Computed properties of Y6BiSb2O6 (Fmmm)

This crystal was built from Y2BiO2 (I4/mmm) by replacing 66.7% of the Bi by Sb in an ordered pattern.

How was it computed?
The geometry is from r2SCAN (VASP, 520 eV cutoff) under symmetry constraints. Values from PBEsol (VASP) and the machine-learned potential MACE-MPA-0 follow a separate relaxation.

Computing times, on virtual CPUs of a shared Intel Xeon server
Method | k-points | One run
r2SCAN (VASP) | 6×6×6 | 4.4 min on 16 CPUs
PBEsol (VASP) | 6×6×6 | 3.1 min on 8 CPUs
MS0 (VASP) | 6×6×6 | 6.1 min on 12 CPUs
MACE-MPA-0 | n/a | under 1 s on 1 CPU
One run is the wall time to compute the 15-atom cell from scratch, at fixed geometry with those k-points, plus any analysis of its bands, orbitals and charges, which differs between methods.

In a related crystal, the density of states within 0.4 eV of E_F still moved on a denser k-mesh. The density of states is a broadened average over interpolated bands, and can be 20% or more from the value at the Fermi level itself.

Where are the atoms?
data_Y6BiSb2O6
_symmetry_space_group_name_H-M 'Fmmm'
_symmetry_Int_Tables_number 69
_cell_length_a 5.448
_cell_length_b 13.354
_cell_length_c 16.335
_cell_angle_alpha 90
_cell_angle_beta 90
_cell_angle_gamma 90
loop_
_atom_site_label
_atom_site_fract_x
_atom_site_fract_y
_atom_site_fract_z
O1 0.25 0.25 0.25
O2 0.25 0.25 0.0836
Y1 0 0.1667 0.1671
Y2 0 0.3324 0
Sb1 0 0 0.3366
Bi1 0 0 0

What is known of its stability?
At 0 K, MACE-MPA-0 finds no imaginary vibration in a supercell of 30 atoms.

What does the calculation predict?
Formation energy (eV/atom): r2SCAN gives −3.011, PBEsol gives −2.815, MACE-MPA-0 gives −2.781
Volume per atom (Å³): r2SCAN gives 19.81, PBEsol gives 19.24, MACE-MPA-0 gives 20.03
Bulk modulus (GPa): MACE-MPA-0 gives 82
Density of states within 0.4 eV of E_F (states/eV per atom): r2SCAN gives 0.14, PBEsol gives 0.14

It has no band gap in r2SCAN, and the states at the Fermi level are mainly Sb p and Bi p.